Relaxed structures: LaAlO3

Superlattices of LaAlO3 and LaGaO3 were built with (001) interfaces. Each has n planes of Al and then n of Ga, and n was varied. Indices refer to the conventional cell of the ordered crystal (Pm-3m). Each stands free: its atoms and lattice relaxed, so the two kinds of layer share one in-plane lattice. The two pure crystals are given unstrained, in the same structure.

La2AlGaO6 (P4/mmm), 1 + 1 superlattice, unstable to distortion according to a learned potential, relaxed in PBEsol (Quantum ESPRESSO):
{"group": "P4/mmm", "cell": {"a": 3.822, "c": 7.644}, "sites": [["Al", "1b", 0, 0, 0.5], ["Ga", "1a", 0, 0, 0], ["La", "2h", 0.5, 0.5, 0.2527], ["O", "2e", 0, 0.5, 0.5], ["O", "2f", 0, 0.5, 0], ["O", "2g", 0, 0, 0.2569]]}

La2AlGaO6 (P4/mmm), 2 + 2 superlattice, unstable to distortion according to a learned potential, relaxed in PBEsol (Quantum ESPRESSO):
{"group": "P4/mmm", "cell": {"a": 3.822, "c": 15.285}, "sites": [["Al", "2g", 0, 0, 0.3781], ["Ga", "2g", 0, 0, 0.1281], ["La", "1c", 0.5, 0.5, 0], ["La", "1d", 0.5, 0.5, 0.5], ["La", "2h", 0.5, 0.5, 0.2537], ["O", "1a", 0, 0, 0], ["O", "1b", 0, 0, 0.5], ["O", "2g", 0, 0, 0.2563], ["O", "4i", 0, 0.5, 0.1275], ["O", "4i", 0, 0.5, 0.3775]]}
